FeCo2Ni4Zn (Pmm2)

FeCo2Ni4Zn was built from FeCo2Ni4Cu (Pmm2; itself made from Ni3Fe by substitution) by replacing Cu by Zn.

How was it computed?
Structure relaxed by PBEsol in the program VASP. Relaxed separately: the machine-learned potential MACE-MPA-0.

Computing times, on virtual CPUs of a shared server
Method | k-points | One run
PBEsol (VASP) | 11×11×6 | 2.6 min on 8 CPUs
MACE-MPA-0 | n/a | under 1 s on 1 CPU
One run is the wall time to compute the 8-atom cell from scratch, at fixed geometry with those k-points, plus any analysis of its bands, orbitals and charges, which differs between methods.

The density of states is a broadened average over interpolated bands, and can be 20% or more from the value at the Fermi level itself. Bulk FeCo2Ni4Zn was computed with parallel spins. At its relaxed geometry under PBEsol, one antiparallel start ends about 60 meV per magnetic atom higher, and no other order was tried.

Where are the atoms?
data_FeCo2Ni4Zn
_symmetry_space_group_name_H-M 'Pmm2'
_symmetry_Int_Tables_number 25
_cell_length_a 3.509
_cell_length_b 3.539
_cell_length_c 6.923
_cell_angle_alpha 90
_cell_angle_beta 90
_cell_angle_gamma 90
loop_
_atom_site_label
_atom_site_fract_x
_atom_site_fract_y
_atom_site_fract_z
Fe1 0 0 0.0027
Co1 0 0.5 0.2472
Co2 0.5 0.5 0.4935
Ni1 0.5 0.5 0.0009
Ni2 0.5 0 0.245
Ni3 0 0.5 0.7544
Ni4 0.5 0 0.7543
Zn1 0 0 0.502

What is known of its stability?
At 0 K, MACE-MPA-0 finds no imaginary vibration in a supercell of 32 atoms.

What does the calculation predict?
Formation energy (eV/atom): PBEsol gives −0.052, MACE-MPA-0 gives −0.049
Spin moment per atom (μB): PBEsol gives 0.96
Volume per atom (Å³): PBEsol gives 10.75, MACE-MPA-0 gives 11.36
Bulk modulus (GPa): MACE-MPA-0 gives 181
Density of states at E_F (states/eV per atom): PBEsol gives 0.87

It has no band gap in PBEsol, and the states at the Fermi level are mainly Ni d and Co d.